Relaxed structures: CsO2

Films of CsO2 with (001) faces were cut to different thicknesses. Each has the bulk's composition, and bare surfaces. The in-plane lattice was held at the bulk's, and all atoms relaxed.

The (001) surface of CsO2 (I4/mmm), 7.1 Å film, relaxed in r2SCAN (VASP):
6
Lattice="4.3682 0 0 0 4.3682 0 0 0 17.91" pbc="T T F"
O 0 0 6.573
Cs 2.184 2.184 7.122
O 0 0 7.918
O 2.184 2.184 9.992
Cs 0 0 10.788
O 2.184 2.184 11.337

The (001) surface of CsO2 (I4/mmm), 10.7 Å film, relaxed in r2SCAN (VASP):
9
Lattice="4.3682 0 0 0 4.3682 0 0 0 21.4814" pbc="T T F"
O 0 0 6.472
Cs 2.184 2.184 7.117
O 0 0 7.817
O 2.184 2.184 10.069
Cs 0 0 10.741
O 2.184 2.184 11.413
O 0 0 13.665
Cs 2.184 2.184 14.364
O 0 0 15.009

The (001) surface of CsO2 (I4/mmm), 14.3 Å film, relaxed in r2SCAN (VASP):
12
Lattice="4.3682 0 0 0 4.3682 0 0 0 25.0528" pbc="T T F"
O 0 0 6.47
Cs 2.184 2.184 7.081
O 0 0 7.814
O 2.184 2.184 9.989
Cs 0 0 10.733
O 2.184 2.184 11.332
O 0 0 13.721
Cs 2.184 2.184 14.32
O 0 0 15.064
O 2.184 2.184 17.239
Cs 0 0 17.972
O 2.184 2.184 18.583

The (001) surface of CsO2 (I4/mmm), 17.9 Å film, relaxed in r2SCAN (VASP):
15
Lattice="4.3682 0 0 0 4.3682 0 0 0 28.6242" pbc="T T F"
O 0 0 6.438
Cs 2.184 2.184 7.059
O 0 0 7.783
O 2.184 2.184 9.975
Cs 0 0 10.699
O 2.184 2.184 11.317
O 0 0 13.64
Cs 2.184 2.184 14.312
O 0 0 14.984
O 2.184 2.184 17.307
Cs 0 0 17.926
O 2.184 2.184 18.65
O 0 0 20.842
Cs 2.184 2.184 21.565
O 0 0 22.186
